Relaxed structures: Mg5Zn2O7

One point defect at a time was put into Mg5Zn2O7: Zn-on-Mg antisite (site 3 of 3); Zn vacancy; H interstitial. The perfect cell has 28 atoms. Its lattice was held, and the atoms relaxed.

Mg5Zn2O7 (P-1), relaxed in PBE (VASP):
{"group": "P-1", "cell": {"a": 3.024, "b": 6.751, "c": 7.404, "alpha": 111.37, "beta": 90.0, "gamma": 102.94}, "sites": [["Mg", "1a", 0, 0, 0], ["Mg", "2i", 0.1412, 0.2823, 0.429], ["Mg", "2i", 0.2837, 0.5674, 0.8538], ["O", "1b", 0, 0, 0.5], ["O", "2i", 0.1454, 0.2909, 0.9363], ["O", "2i", 0.2845, 0.5691, 0.3592], ["O", "2i", 0.4271, 0.8542, 0.7869], ["Zn", "2i", 0.4275, 0.8552, 0.2816]]}

A neutral Zn-on-Mg antisite (site 3 of 3) in Mg5Zn2O7 (P-1), 28-atom cell, relaxed in PBE (VASP):
{"group": "P-1", "cell": {"a": 6.048, "b": 6.751, "c": 7.998, "alpha": 65.04, "beta": 67.79, "gamma": 77.06}, "sites": [["Mg", "1d", 0.5, 0, 0], ["Mg", "2i", 0.1436, 0.2818, 0.5715], ["Mg", "2i", 0.2154, 0.4301, 0.854], ["Mg", "2i", 0.285, 0.5679, 0.1461], ["Mg", "2i", 0.3548, 0.7162, 0.4319], ["O", "2i", 0.037, 0.5679, 0.6417], ["O", "2i", 0.1063, 0.7055, 0.9351], ["O", "2i", 0.1822, 0.8523, 0.2164], ["O", "2i", 0.2491, 0.9998, 0.5013], ["O", "2i", 0.3249, 0.1476, 0.7836], ["O", "2i", 0.3957, 0.29, 0.0638], ["O", "2i", 0.4625, 0.4309, 0.359], ["Zn", "1a", 0, 0, 0], ["Zn", "2i", 0.0732, 0.145, 0.2816], ["Zn", "2i", 0.4276, 0.855, 0.7182]]}

A neutral Zn vacancy in Mg5Zn2O7 (P-1), 28-atom cell, spin-polarized, relaxed in PBE (VASP):
27
Lattice="0 -6.0475 0 6.5795 -1.5119 0.001 -2.7692 3.0238 6.8668" pbc="T T T"
Mg 6.533 -7.52 0.058
Mg 6.541 -4.572 0.055
O 4.481 -4.442 0.39
O 4.468 -1.598 0.378
Mg 2.504 -1.471 1.042
Mg 2.517 -4.575 1.051
O 0.475 -4.527 1.446
O 0.356 -1.516 1.456
Zn 4.838 -3.018 1.882
O 2.78 -3.019 2.462
O 2.665 -0.005 2.507
Mg 0.641 -3.047 2.916
Mg 0.627 0.028 2.908
O -1.361 -2.911 3.539
O -1.372 -0.125 3.517
Mg 3.159 -4.56 3.886
Mg 3.146 -1.491 3.89
O 1.007 -4.528 4.395
O 1.071 -1.526 4.404
Zn -1.06 1.514 4.885
Zn -1.032 -1.515 4.981
O 3.417 -3.036 5.424
O 3.488 0.008 5.368
Mg 1.365 -0.002 5.82
Mg 1.391 -3.022 5.907
O -0.668 -3.017 6.414
O -0.713 -0.005 6.368

A neutral H interstitial in Mg5Zn2O7 (P-1), 28-atom cell, relaxed in PBE (VASP):
29
Lattice="0 -6.0475 0 6.5795 -1.5119 0.001 -2.7692 3.0238 6.8668" pbc="T T T"
O 4.49 -1.518 0.298
O 4.508 -4.525 0.365
Mg 2.476 -4.524 0.978
Mg 2.447 -1.486 0.972
O 0.392 -4.504 1.401
O 0.402 -1.479 1.384
Zn 4.838 -6.168 1.704
Zn 4.853 -2.969 1.8
O 2.762 -2.986 2.417
O 2.769 0.042 2.418
Mg 0.739 -2.958 2.868
Mg 0.669 0.039 2.886
H 5.212 -5.302 3.363
O -1.359 -2.756 3.379
O -1.359 0.015 3.379
Mg 3.113 -4.477 3.879
Mg 3.191 -1.467 3.865
O 1.075 -4.494 4.328
O 1.109 -1.472 4.334
Zn -1.001 -1.455 4.953
Zn -0.974 1.396 5.038
O 3.473 0.036 5.347
O 3.449 -2.993 5.364
Mg 1.378 -2.989 5.765
Mg 1.416 0 5.784
O -0.645 -3.01 6.387
O -0.639 -0.008 6.447
Mg -2.719 -3.005 6.781
Mg 3.809 -1.504 6.834
